Trigonal K2PbMo2O8 from first principles

This crystal was derived from Tl2PbMo2O8 (R-3m) by replacing Tl by K.

Method
We optimised the atoms and lattice with plane-wave r2SCAN in VASP, keeping the symmetry. We then ran the hybrid HSE06 (VASP) on the result. For comparison we relaxed it with PBEsol (Quantum ESPRESSO).

Computing times, on virtual CPUs of a shared Intel Xeon server
Method | k-points | One run
r2SCAN (VASP) | 5×5×5 | not given
PBEsol (Quantum ESPRESSO) | 5×5×5 | 3.2 min on 8 CPUs
OFR2 (VASP) | 5×5×5 | not given
revTPSS (VASP) | 5×5×5 | not given
HSE06 (VASP) | 3×3×3 | not given
One run is the wall time to compute the 13-atom cell from scratch, at fixed geometry with those k-points, plus any analysis of its bands, orbitals and charges, which differs between methods.

Spin-orbit coupling is left out of the properties listed below, though the crystal holds Pb.

Structure
The crystal is trigonal (R-3m). Its primitive cell in extended XYZ format, in Å:
13
Lattice="5.9902 0 0 -2.9951 -5.1877 0 0 3.4585 -6.972" pbc="T T T"
O 2.995 -1.729 -0.384
O 0 0 -6.588
O 4.459 0.884 -1.925
O -1.464 -2.613 -5.047
O 0 -1.768 -1.925
O 2.995 0.039 -5.047
O 1.531 0.884 -1.925
O 1.464 -2.613 -5.047
Mo 2.995 1.729 -5.609
Mo 0 -3.458 -1.363
K 2.995 -1.729 -2.952
K 0 0 -4.02
Pb 0 0 0

Stability
At 0 K, the machine-learned potential MACE-MPA-0 finds it unstable, with imaginary vibration in a supercell of 52 atoms (down to 74i cm⁻¹).

Properties
Band gap (eV): r2SCAN gives 3.69, HSE06 gives 4.55, PBEsol gives 3.27
Formation energy (eV/atom): r2SCAN gives −2.170, PBEsol gives −2.015
Volume per atom (Å³): r2SCAN gives 16.67, PBEsol gives 16.45
Harmonic-mean hole mass (m_e): r2SCAN gives 1.01, PBEsol gives 0.98

In r2SCAN the gap is direct; the valence edge is mainly O p and Pb s; the conduction edge is mainly Mo d. The machine-learned potential MACE-MPA-0 disagrees on the volume per atom, giving 17.96 Å³.